Relaxed structures: SnSSe

A uniaxial stress strained SnSSe along [1-100]. Positive strain is tensile. Indices refer to the conventional cell of the ordered crystal (R3m). On the cubic axes of the simpler crystal in which S and Se aren't told apart, [1-100] is of the type <211>. The atoms and the rest of the lattice relaxed, so that the only stress is the imposed one.

SnSSe (R3m), -1.6% uniaxial strain along [1-100], relaxed in PBEsol (VASP):
{"group": "Cm", "cell": {"a": 12.782, "b": 7.539, "c": 7.481, "beta": 125.1}, "sites": [["S", "2a", 0.1212, 0.5, 0.378], ["S", "2a", 0.1271, 0, 0.3859], ["S", "4b", 0.3762, 0.2389, 0.3732], ["Se", "2a", 0.1169, 0, 0.8716], ["Se", "2a", 0.1295, 0.5, 0.8846], ["Se", "4b", 0.3794, 0.2563, 0.8751], ["Sn", "2a", 0.3737, 0, 0.6185], ["Sn", "2a", 0.3756, 0, 0.1258], ["Sn", "4b", 0.1225, 0.2517, 0.6195]]}

SnSSe (R3m), -0.8% uniaxial strain along [1-100], relaxed in PBEsol (VASP):
{"group": "Cm", "cell": {"a": 12.886, "b": 7.518, "c": 7.483, "beta": 125.22}, "sites": [["S", "2a", 0.372, 0.5, 0.6139], ["S", "2a", 0.3803, 0, 0.6237], ["S", "4b", 0.1227, 0.2605, 0.626], ["Se", "2a", 0.3712, 0, 0.1155], ["Se", "2a", 0.3818, 0.5, 0.1273], ["Se", "4b", 0.1217, 0.2428, 0.1255], ["Sn", "2a", 0.1246, 0.5, 0.8743], ["Sn", "2a", 0.1261, 0.5, 0.3811], ["Sn", "4b", 0.3775, 0.2484, 0.3806]]}

SnSSe (R3m), +0.8% uniaxial strain along [1-100], relaxed in PBEsol (VASP):
{"group": "Cm", "cell": {"a": 12.967, "b": 7.482, "c": 7.488, "beta": 124.68}, "sites": [["S", "2a", 0.3705, 0.5, 0.1276], ["S", "2a", 0.3831, 0, 0.1396], ["S", "4b", 0.1208, 0.2595, 0.6171], ["Se", "2a", 0.3724, 0, 0.6292], ["Se", "2a", 0.3794, 0.5, 0.6336], ["Se", "4b", 0.1238, 0.2416, 0.1208], ["Sn", "2a", 0.125, 0.5, 0.3756], ["Sn", "2a", 0.1256, 0.5, 0.8707], ["Sn", "4b", 0.3774, 0.2484, 0.374]]}

SnSSe (R3m), +1.6% uniaxial strain along [1-100], relaxed in PBEsol (VASP):
{"group": "Cm", "cell": {"a": 12.976, "b": 7.466, "c": 7.491, "beta": 124.22}, "sites": [["S", "2a", 0.3698, 0.5, 0.1265], ["S", "2a", 0.3845, 0, 0.1409], ["S", "4b", 0.1198, 0.259, 0.6159], ["Se", "2a", 0.373, 0, 0.6303], ["Se", "2a", 0.3782, 0.5, 0.6322], ["Se", "4b", 0.1248, 0.2411, 0.1221], ["Sn", "2a", 0.1251, 0.5, 0.3758], ["Sn", "2a", 0.1254, 0.5, 0.8706], ["Sn", "4b", 0.3774, 0.2484, 0.3738]]}

SnSSe (R3m), +1.6% uniaxial strain along [1-100], other dimensions held, relaxed in PBEsol (VASP):
{"group": "Cm", "cell": {"a": 12.979, "b": 7.5, "c": 7.525, "beta": 124.41}, "sites": [["S", "2a", 0.1159, 0.5, 0.8581], ["S", "2a", 0.1298, 0, 0.8718], ["S", "4b", 0.3798, 0.2397, 0.3837], ["Se", "2a", 0.1214, 0, 0.3688], ["Se", "2a", 0.1273, 0.5, 0.3715], ["Se", "4b", 0.3756, 0.2575, 0.8783], ["Sn", "2a", 0.3745, 0, 0.1294], ["Sn", "2a", 0.375, 0, 0.6241], ["Sn", "4b", 0.1226, 0.2516, 0.6261]]}
